Relaxed structures: Ga2TeSe

The amount of Sb in a sheet of strained Ga2TeSe was varied, by putting it in place of one Te atom in cells of 36 and 16 atoms. In each cell the atoms relaxed at a fixed lattice.

A sheet of Ga2TeSe, under +0.5% of biaxial strain in its plane, relaxed in PBE (GPAW):
4
Lattice="4.0004 0 0 -2.0002 3.4645 0 0 0 17.9096" pbc="T T F"
Te 2 1.155 6.504
Ga 0 2.31 7.835
Ga 0 2.31 10.311
Se 2 1.155 11.407

A sheet of Ga2TeSe, under +0.5% of biaxial strain in its plane, relaxed in WC (SIESTA):
4
Lattice="4.0004 0 0 -2.0002 3.4645 0 0 0 17.9096" pbc="T T F"
Te 2 1.155 6.527
Ga 0 2.31 7.85
Ga 0 2.31 10.295
Se 2 1.155 11.385

Sb substituting for Te in a sheet of Ga2TeSe, under +0.5% of biaxial strain in its plane, 11.1% Sb, relaxed in PBE (GPAW):
36
Lattice="12.0013 0 0 -6.0007 10.3935 0 0 0 17.9096" pbc="T T F"
Sb 2 1.155 6.258
Te 5.992 1.165 6.511
Te 10.01 1.165 6.511
Te -0.005 4.607 6.511
Te 4.005 4.607 6.511
Te 8.001 4.619 6.508
Te -2.014 8.086 6.511
Te 2 8.084 6.498
Te 6.014 8.086 6.511
Ga 0.117 2.242 7.82
Ga 3.883 2.242 7.82
Ga 2 5.769 7.841
Ga -0.004 9.241 7.841
Ga 4.005 9.241 7.841
Ga -4 9.374 7.82
Ga 8.001 2.312 7.864
Ga -2.002 5.773 7.864
Ga 6.003 5.773 7.864
Ga 0.012 2.303 10.299
Ga 3.988 2.303 10.299
Ga 8.001 2.307 10.338
Ga -1.998 5.775 10.338
Ga 2 5.774 10.32
Ga 5.999 5.775 10.338
Ga 0 9.239 10.32
Ga 4.001 9.239 10.32
Ga -4 9.253 10.299
Se 2 1.155 11.435
Se 5.997 1.152 11.411
Se 10.005 1.152 11.411
Se 0.004 4.617 11.411
Se 3.997 4.617 11.411
Se 8.001 4.619 11.428
Se -2 8.088 11.411
Se 2 8.084 11.408
Se 6 8.088 11.411

Sb substituting for Te in a sheet of Ga2TeSe, under +0.5% of biaxial strain in its plane, 11.1% Sb, relaxed in WC (SIESTA):
36
Lattice="12.0013 0 0 -6.0007 10.3935 0 0 0 17.9096" pbc="T T F"
Sb 2 1.155 6.279
Te 5.99 1.165 6.536
Te 10.011 1.165 6.536
Te -0.004 4.605 6.536
Te 4.005 4.605 6.536
Te 8.001 4.619 6.53
Te -2.015 8.087 6.536
Te 2 8.084 6.519
Te 6.015 8.087 6.536
Ga 0.121 2.24 7.834
Ga 3.879 2.24 7.834
Ga -4 9.379 7.834
Ga 8.001 2.312 7.878
Ga -2.002 5.773 7.878
Ga 2 5.771 7.857
Ga 6.003 5.773 7.878
Ga -0.003 9.24 7.857
Ga 4.003 9.24 7.857
Ga 0.013 2.302 10.283
Ga 3.988 2.302 10.283
Ga 8.001 2.308 10.321
Ga -1.999 5.775 10.321
Ga 2 5.774 10.304
Ga 5.999 5.775 10.321
Ga 0 9.239 10.304
Ga 4 9.239 10.304
Ga -4 9.254 10.283
Se 2 1.155 11.415
Se 5.997 1.152 11.387
Se 10.005 1.152 11.387
Se 0.004 4.617 11.387
Se 3.996 4.617 11.387
Se 8.001 4.619 11.406
Se -2 8.088 11.387
Se 2 8.084 11.387
Se 6.001 8.088 11.387

Sb substituting for Te in a sheet of Ga2TeSe, under +0.5% of biaxial strain in its plane, 25% Sb, relaxed in PBE (GPAW):
16
Lattice="8.0009 0 0 -4.0004 6.929 0 0 0 17.9096" pbc="T T F"
Sb 2 1.155 6.259
Te 6.001 1.171 6.514
Te -0.014 4.611 6.514
Te 4.015 4.611 6.514
Ga 2 5.774 7.846
Ga 0.101 2.251 7.851
Ga 3.899 2.251 7.851
Ga -2 5.891 7.851
Ga 0.009 2.304 10.33
Ga 3.991 2.304 10.33
Ga -2 5.785 10.33
Ga 2 5.774 10.328
Se 6.001 1.152 11.418
Se 0.002 4.621 11.418
Se 3.998 4.621 11.418
Se 2 1.155 11.455

Sb substituting for Te in a sheet of Ga2TeSe, under +0.5% of biaxial strain in its plane, 25% Sb, relaxed in WC (SIESTA):
16
Lattice="8.0009 0 0 -4.0004 6.929 0 0 0 17.9096" pbc="T T F"
Sb 2 1.155 6.283
Te 6.001 1.171 6.539
Te -0.014 4.611 6.539
Te 4.014 4.611 6.539
Ga 0.104 2.249 7.865
Ga 3.896 2.249 7.865
Ga 2 5.774 7.863
Ga -2 5.895 7.865
Ga 0.01 2.304 10.313
Ga 3.991 2.304 10.313
Ga -2 5.785 10.313
Ga 2 5.774 10.312
Se 2 1.155 11.434
Se 6.001 1.153 11.395
Se 0.002 4.62 11.395
Se 3.998 4.62 11.395
